Relaxed structures: LiNi5

The crystal structure of LiNi5 was changed from P-62m to Cmmm or R32. The composition was held, and the atoms and the lattice relaxed within each structure's symmetry.

LiNi5 (P-62m), spin-polarized, relaxed in r2SCAN (VASP):
{"group": "P-62m", "cell": {"a": 4.272, "c": 4.017}, "sites": [["Li", "1a", 0, 0, 0], ["Ni", "2c", "1/3", "2/3", 0], ["Ni", "3g", 0, 0.3423, 0.5]]}

LiNi5 (Cmmm), spin-polarized, relaxed in PBEsol (VASP):
{"group": "Cmmm", "cell": {"a": 3.473, "b": 10.409, "c": 3.448}, "sites": [["Li", "2a", 0, 0, 0], ["Ni", "2c", 0, 0.5, 0.5], ["Ni", "4i", 0, 0.3317, 0], ["Ni", "4j", 0, 0.1678, 0.5]]}

LiNi5 (R32), spin-polarized, relaxed in PBEsol (VASP):
{"group": "R32", "cell": {"a": 4.247, "c": 11.958}, "sites": [["Li", "3a", 0, 0, 0], ["Ni", "6c", 0, 0, 0.3312], ["Ni", "9e", 0, 0.6698, 0.5]]}
